Relaxed structures: TeSeO6

A uniaxial stress strained TeSeO6 along [0001]. Positive strain is tensile. The atoms and the rest of the lattice relaxed, so that the only stress is the imposed one.

TeSeO6 (R-3), relaxed in r2SCAN+D3(BJ)-ATM (our DFT code):
{"group": "R-3", "cell": {"a": 4.768, "c": 12.625}, "sites": [["O", "18f", 0.0157, 0.6504, 0.2472], ["Se", "3b", 0, 0, 0.5], ["Te", "3a", 0, 0, 0]]}

TeSeO6 (R-3), relaxed in rev-vdW-DF2 (CP2K):
{"group": "R-3", "cell": {"a": 4.881, "c": 12.954}, "sites": [["O", "18f", 0.0034, 0.6894, 0.5798], ["Se", "3b", 0, 0, 0.5], ["Te", "3a", 0, 0, 0]]}

TeSeO6 (R-3), -1.2% uniaxial strain along [0001], relaxed in r2SCAN (our DFT code):
{"group": "R-3", "cell": {"a": 4.809, "c": 12.485}, "sites": [["O", "18f", 0.016, 0.3682, 0.2474], ["Se", "3b", 0, 0, 0.5], ["Te", "3a", 0, 0, 0]]}

TeSeO6 (R-3), -1.2% uniaxial strain along [0001], relaxed in PBEsol (our DFT code):
{"group": "R-3", "cell": {"a": 4.836, "c": 12.534}, "sites": [["O", "18f", 0.015, 0.6981, 0.5807], ["Se", "3b", 0, 0, 0.5], ["Te", "3a", 0, 0, 0]]}

TeSeO6 (R-3), -1.2% uniaxial strain along [0001], relaxed in rev-vdW-DF2 (CP2K):
{"group": "R-3", "cell": {"a": 4.904, "c": 12.8}, "sites": [["O", "18f", 0.0042, 0.3138, 0.58], ["Se", "3b", 0, 0, 0.5], ["Te", "3a", 0, 0, 0]]}

TeSeO6 (R-3), +1.2% uniaxial strain along [0001], relaxed in r2SCAN (our DFT code):
{"group": "R-3", "cell": {"a": 4.764, "c": 12.788}, "sites": [["O", "18f", 0.0153, 0.6496, 0.2471], ["Se", "3b", 0, 0, 0.5], ["Te", "3a", 0, 0, 0]]}

TeSeO6 (R-3), +1.2% uniaxial strain along [0001], relaxed in PBEsol (our DFT code):
{"group": "R-3", "cell": {"a": 4.789, "c": 12.838}, "sites": [["O", "18f", 0.0132, 0.6956, 0.5803], ["Se", "3b", 0, 0, 0.5], ["Te", "3a", 0, 0, 0]]}

TeSeO6 (R-3), +1.2% uniaxial strain along [0001], relaxed in rev-vdW-DF2 (CP2K):
{"group": "R-3", "cell": {"a": 4.855, "c": 13.111}, "sites": [["O", "18f", 0.002, 0.3144, 0.5796], ["Se", "3b", 0, 0, 0.5], ["Te", "3a", 0, 0, 0]]}

TeSeO6 (R-3), +2.4% uniaxial strain along [0001], relaxed in r2SCAN (our DFT code):
{"group": "R-3", "cell": {"a": 4.744, "c": 12.94}, "sites": [["O", "18f", 0.0149, 0.3645, 0.2469], ["Se", "3b", 0, 0, 0.5], ["Te", "3a", 0, 0, 0]]}

TeSeO6 (R-3), +2.4% uniaxial strain along [0001], relaxed in PBEsol (our DFT code):
{"group": "R-3", "cell": {"a": 4.768, "c": 12.99}, "sites": [["O", "18f", 0.0123, 0.3179, 0.5802], ["Se", "3b", 0, 0, 0.5], ["Te", "3a", 0, 0, 0]]}

TeSeO6 (R-3), +2.4% uniaxial strain along [0001], relaxed in r2SCAN+D3(BJ)-ATM (our DFT code):
{"group": "R-3", "cell": {"a": 4.726, "c": 12.928}, "sites": [["O", "18f", 0.0146, 0.3184, 0.5802], ["Se", "3b", 0, 0, 0.5], ["Te", "3a", 0, 0, 0]]}

TeSeO6 (R-3), +2.4% uniaxial strain along [0001], relaxed in rev-vdW-DF2 (CP2K):
{"group": "R-3", "cell": {"a": 4.834, "c": 13.266}, "sites": [["O", "18f", 0.0013, 0.3147, 0.5794], ["Se", "3b", 0, 0, 0.5], ["Te", "3a", 0, 0, 0]]}

TeSeO6 (R-3), +2.4% uniaxial strain along [0001], other dimensions held, relaxed in r2SCAN (our DFT code):
{"group": "R-3", "cell": {"a": 4.786, "c": 12.94}, "sites": [["O", "18f", 0.0148, 0.6465, 0.2469], ["Se", "3b", 0, 0, 0.5], ["Te", "3a", 0, 0, 0]]}

TeSeO6 (R-3), +2.4% uniaxial strain along [0001], other dimensions held, relaxed in PBEsol (our DFT code):
{"group": "R-3", "cell": {"a": 4.812, "c": 12.99}, "sites": [["O", "18f", 0.0153, 0.365, 0.2469], ["Se", "3b", 0, 0, 0.5], ["Te", "3a", 0, 0, 0]]}

TeSeO6 (R-3), +2.4% uniaxial strain along [0001], other dimensions held, relaxed in rev-vdW-DF2 (CP2K):
{"group": "R-3", "cell": {"a": 4.88, "c": 13.266}, "sites": [["O", "18f", 0.005, 0.3148, 0.5794], ["Se", "3b", 0, 0, 0.5], ["Te", "3a", 0, 0, 0]]}
